Relaxed structures: GaAlN2

Films of GaAlN2 with (11-20) faces were cut to different thicknesses. Each has the bulk's composition, and bare surfaces. The in-plane lattice was held at the bulk's, and all atoms relaxed.

The (11-20) surface of GaAlN2 (P3m1), 4.8 Å film, relaxed in PBE (VASP):
24
Lattice="10.2758 0 0 0 5.495 0 0 0 16.1726" pbc="T T F"
N 8.375 4.614 6.428
N 0.754 2.708 6.452
N 5.746 2.746 6.529
N 3.26 4.589 6.544
Ga 7.589 2.922 6.638
Ga 10.216 4.38 6.633
Al 2.53 2.936 6.692
Al 5.038 4.414 6.698
Al 2.638 0.019 8.086
N 5.757 0.007 8.086
Ga 7.75 0.009 8.086
Ga 0.087 1.814 8.086
N 3.234 1.835 8.086
Al 5.157 1.817 8.086
N 8.384 1.838 8.086
N 0.72 5.477 8.086
Al 2.53 2.936 9.48
Ga 7.589 2.922 9.535
Al 5.038 4.414 9.475
Ga 10.216 4.38 9.54
N 5.746 2.746 9.644
N 3.26 4.589 9.628
N 0.754 2.708 9.721
N 8.375 4.614 9.745

The (11-20) surface of GaAlN2 (P3m1), 6.3 Å film, relaxed in PBE (VASP):
32
Lattice="10.2758 0 0 0 5.495 0 0 0 17.7588" pbc="T T F"
N 8.378 4.601 6.429
N 0.75 2.726 6.453
N 5.751 2.76 6.551
N 3.258 4.569 6.567
Ga 7.586 2.924 6.682
Ga 10.213 4.389 6.68
Al 2.516 2.935 6.751
Al 5.026 4.406 6.754
Al 2.625 0.026 8.028
Ga 7.717 0.014 8.004
Ga 0.059 1.808 7.997
Al 5.14 1.812 8.035
N 5.735 0.004 8.09
N 3.226 1.836 8.089
N 8.369 1.837 8.069
N 0.719 5.481 8.071
N 0.719 2.734 9.688
Al 2.625 2.774 9.731
N 5.735 2.752 9.669
N 3.226 4.583 9.67
Al 5.14 4.56 9.724
N 8.369 4.585 9.689
Ga 7.717 2.761 9.755
Ga 0.059 4.556 9.762
Al 2.516 0.187 11.008
Al 5.026 1.658 11.005
Ga 7.586 0.176 11.077
Ga 10.213 1.642 11.079
N 5.751 0.012 11.207
N 3.258 1.822 11.192
N 8.378 1.854 11.329
N 0.75 5.473 11.306

The (11-20) surface of GaAlN2 (P3m1), 7.9 Å film, relaxed in PBE (VASP):
40
Lattice="10.2758 0 0 0 5.495 0 0 0 19.3451" pbc="T T F"
N 0.749 2.722 6.445
N 8.372 4.604 6.418
N 5.744 2.759 6.558
N 3.254 4.57 6.576
Al 2.515 2.932 6.743
Ga 7.58 2.926 6.659
Ga 10.208 4.386 6.652
Al 5.023 4.409 6.752
Ga 7.72 0.006 8.018
Ga 0.064 1.821 8.016
Al 2.623 0.016 8.056
N 5.735 0.011 8.092
N 3.223 1.828 8.091
Al 5.138 1.819 8.06
N 8.368 1.832 8.052
N 0.714 5.487 8.053
N 0.713 2.723 9.673
N 5.701 2.734 9.673
Ga 7.695 2.749 9.673
Al 2.627 2.762 9.673
Ga 0.048 4.566 9.673
N 3.211 4.602 9.673
Al 5.132 4.574 9.673
N 8.345 4.596 9.673
Al 2.623 0.016 11.289
N 5.735 0.011 11.253
Ga 7.72 0.006 11.327
Ga 0.064 1.821 11.329
N 3.223 1.828 11.254
Al 5.138 1.819 11.285
N 8.368 1.832 11.293
N 0.714 5.487 11.292
Al 2.515 2.932 12.602
Al 5.023 4.409 12.593
Ga 7.58 2.926 12.686
Ga 10.208 4.386 12.693
N 5.744 2.759 12.787
N 3.254 4.57 12.77
N 0.749 2.722 12.9
N 8.372 4.604 12.928
